Relaxed structures: AlIn3Se4

In a sheet of AlIn3Se4, one In atom in 9 (site 2 of 3) was replaced by Zn, Sn or Hg. All runs used one cell of 24 atoms, in which the atoms and the in-plane lattice relaxed.

A sheet of AlIn3Se4, relaxed in r2SCAN:
24
Lattice="9.9307 -5.421 0 3.988 10.8545 0 0 0 16.1826" pbc="T T F"
Se 7.88 -3.082 6.402
Se 5.899 2.343 6.402
Se 3.918 7.768 6.402
Se 2.056 2.495 6.488
Se 10.006 2.499 6.488
Se 8.025 7.924 6.488
In 9.937 -4.056 7.707
In 7.956 1.369 7.707
In 5.975 6.794 7.707
In 3.978 1.143 7.853
In 11.927 1.147 7.853
In 9.946 6.572 7.853
In 7.917 -1.292 8.387
In 5.936 4.133 8.387
In 3.955 9.558 8.387
Al 3.996 -1.505 8.467
Al 2.016 3.92 8.467
Al 9.965 3.924 8.467
Se 10.016 -2.251 9.739
Se 8.035 3.174 9.739
Se 6.054 8.599 9.739
Se 5.881 -2.277 9.777
Se 3.9 3.148 9.777
Se 11.85 3.152 9.777

A sheet of AlIn3Se4, relaxed in PBEsol:
24
Lattice="9.8293 -5.3954 0 3.9472 10.8032 0 0 0 16.1826" pbc="T T F"
Se 7.794 -3.062 6.394
Se 5.834 2.337 6.394
Se 3.873 7.737 6.394
Se 2.04 2.484 6.474
Se 9.909 2.489 6.474
Se 7.948 7.888 6.474
In 9.836 -4.035 7.716
In 7.875 1.365 7.716
In 5.915 6.764 7.716
In 3.935 1.146 7.863
In 11.804 1.151 7.863
In 9.843 6.55 7.863
In 7.837 -1.288 8.38
In 5.876 4.112 8.38
In 3.915 9.511 8.38
Al 3.956 -1.493 8.457
Al 1.995 3.907 8.457
Al 9.864 3.911 8.457
Se 9.911 -2.252 9.749
Se 7.95 3.148 9.749
Se 5.989 8.548 9.749
Se 5.824 -2.276 9.788
Se 3.864 3.123 9.788
Se 11.732 3.127 9.788

Zn substituting for In (site 2 of 3) in a sheet of AlIn3Se4, 1 in 9, relaxed in r2SCAN:
24
Lattice="9.954 -5.3193 0 3.9975 10.651 0 0 0 16.1826" pbc="T T F"
Se 5.903 2.333 6.375
Se 3.928 7.674 6.406
Se 7.977 -3.206 6.46
Se 1.992 2.364 6.528
Se 10.008 2.398 6.482
Se 8.064 7.786 6.489
Zn 9.978 -3.809 7.735
In 7.929 1.282 7.659
In 5.979 6.738 7.726
In 3.983 1.139 7.837
In 11.988 1.148 7.85
In 9.964 6.414 7.852
In 3.962 9.601 8.321
In 7.951 -1.373 8.368
In 5.96 4.074 8.401
Al 4.044 -1.475 8.489
Al 2 3.782 8.477
Al 9.952 3.794 8.476
Se 10.04 -2.242 9.748
Se 8.027 3.037 9.74
Se 11.907 3.144 9.732
Se 6.057 8.544 9.719
Se 5.905 -2.275 9.804
Se 3.919 3.109 9.788

Zn substituting for In (site 2 of 3) in a sheet of AlIn3Se4, 1 in 9, relaxed in PBEsol:
24
Lattice="9.8583 -5.2942 0 3.9596 10.6019 0 0 0 16.1826" pbc="T T F"
Se 5.844 2.324 6.369
Se 3.885 7.644 6.395
Se 7.901 -3.191 6.457
Se 1.976 2.349 6.517
Se 9.911 2.378 6.471
Se 7.994 7.758 6.474
Zn 9.886 -3.78 7.748
In 7.849 1.273 7.676
In 5.924 6.714 7.729
In 3.948 1.145 7.854
In 11.874 1.152 7.86
In 9.862 6.39 7.859
In 3.926 9.563 8.305
In 7.87 -1.374 8.368
In 5.907 4.058 8.387
Al 4.008 -1.462 8.483
Al 1.983 3.772 8.466
Al 9.854 3.778 8.463
Se 7.944 3.014 9.75
Se 11.8 3.127 9.736
Se 5.99 8.498 9.724
Se 5.848 -2.285 9.818
Se 9.943 -2.248 9.757
Se 3.889 3.094 9.796

Sn substituting for In (site 2 of 3) in a sheet of AlIn3Se4, 1 in 9, spin-polarized, relaxed in r2SCAN:
24
Lattice="9.9352 -5.3026 0 4.1175 10.8519 0 0 0 16.1826" pbc="T T F"
Se 7.757 -3.008 6.307
Se 2.294 2.736 6.304
Se 6.028 2.434 6.418
Se 8.106 7.904 6.528
Se 10.102 2.63 6.572
Se 3.968 7.83 6.57
Sn 10.057 -4.021 7.214
In 4.045 1.208 7.742
In 8.062 1.445 7.742
In 6.046 6.868 7.829
In 10.059 6.628 7.931
In 11.996 1.273 7.963
In 7.96 -1.247 8.308
Al 3.991 -1.428 8.428
Al 2.1 3.918 8.403
In 5.987 4.186 8.449
Al 10.033 3.987 8.595
In 3.955 9.598 8.637
Se 10.085 -2.427 9.439
Se 5.911 -2.137 9.743
Se 3.936 3.121 9.757
Se 8.077 3.211 9.807
Se 6.237 8.717 9.807
Se 11.841 3.166 9.968

Sn substituting for In (site 2 of 3) in a sheet of AlIn3Se4, 1 in 9, spin-polarized, relaxed in PBEsol:
24
Lattice="9.8386 -5.2807 0 4.0716 10.796 0 0 0 16.1826" pbc="T T F"
Se 7.663 -2.976 6.301
Se 2.281 2.703 6.303
Se 5.95 2.418 6.414
Se 10.004 2.613 6.547
Se 3.921 7.797 6.546
Se 8.036 7.868 6.515
Sn 9.953 -3.991 7.234
In 7.979 1.438 7.746
In 4.004 1.202 7.779
In 5.985 6.834 7.821
In 9.961 6.598 7.939
In 11.874 1.269 7.958
In 7.878 -1.242 8.313
Al 3.956 -1.426 8.43
Al 2.078 3.903 8.397
In 5.925 4.163 8.435
Al 9.934 3.967 8.573
In 3.917 9.544 8.62
Se 9.982 -2.425 9.464
Se 5.857 -2.146 9.765
Se 3.898 3.105 9.774
Se 7.994 3.186 9.808
Se 6.169 8.647 9.816
Se 11.723 3.133 9.966

Hg substituting for In (site 2 of 3) in a sheet of AlIn3Se4, 1 in 9, relaxed in r2SCAN:
24
Lattice="9.9916 -5.36 0 4.0231 10.7517 0 0 0 16.1826" pbc="T T F"
Se 7.873 -3.031 6.357
Se 5.971 2.339 6.407
Se 10.072 2.431 6.516
Se 2.117 2.587 6.475
Se 3.943 7.656 6.451
Se 8.037 7.844 6.468
Hg 10.029 -4.128 7.519
In 7.993 1.32 7.722
In 6.027 6.735 7.749
In 3.975 1.173 7.795
In 10.021 6.539 7.798
In 12.007 1.148 7.912
Al 4.027 -1.47 8.435
In 8.03 -1.358 8.388
In 5.974 4.078 8.425
In 3.997 9.485 8.403
Al 2.001 3.818 8.531
Al 10.013 3.89 8.461
Se 5.907 -2.249 9.744
Se 6.122 8.57 9.745
Se 10.084 -2.106 9.821
Se 3.937 3.101 9.806
Se 8.099 3.138 9.75
Se 11.924 3.19 9.782

Hg substituting for In (site 2 of 3) in a sheet of AlIn3Se4, 1 in 9, relaxed in PBEsol:
24
Lattice="9.9034 -5.3355 0 3.9873 10.702 0 0 0 16.1826" pbc="T T F"
Se 7.807 -3.041 6.362
Se 5.914 2.334 6.395
Se 3.904 7.636 6.443
Se 9.983 2.413 6.5
Se 2.104 2.552 6.459
Se 7.973 7.81 6.456
Hg 9.944 -4.046 7.611
In 7.919 1.314 7.726
In 3.948 1.173 7.811
In 9.921 6.506 7.812
In 5.973 6.713 7.755
In 11.903 1.154 7.917
Al 3.994 -1.461 8.429
In 7.937 -1.353 8.372
Al 9.92 3.87 8.449
In 5.926 4.061 8.41
In 3.962 9.458 8.389
Al 1.995 3.809 8.502
Se 5.856 -2.259 9.76
Se 9.992 -2.122 9.805
Se 3.908 3.084 9.808
Se 8.019 3.106 9.757
Se 11.822 3.164 9.783
Se 6.064 8.523 9.75
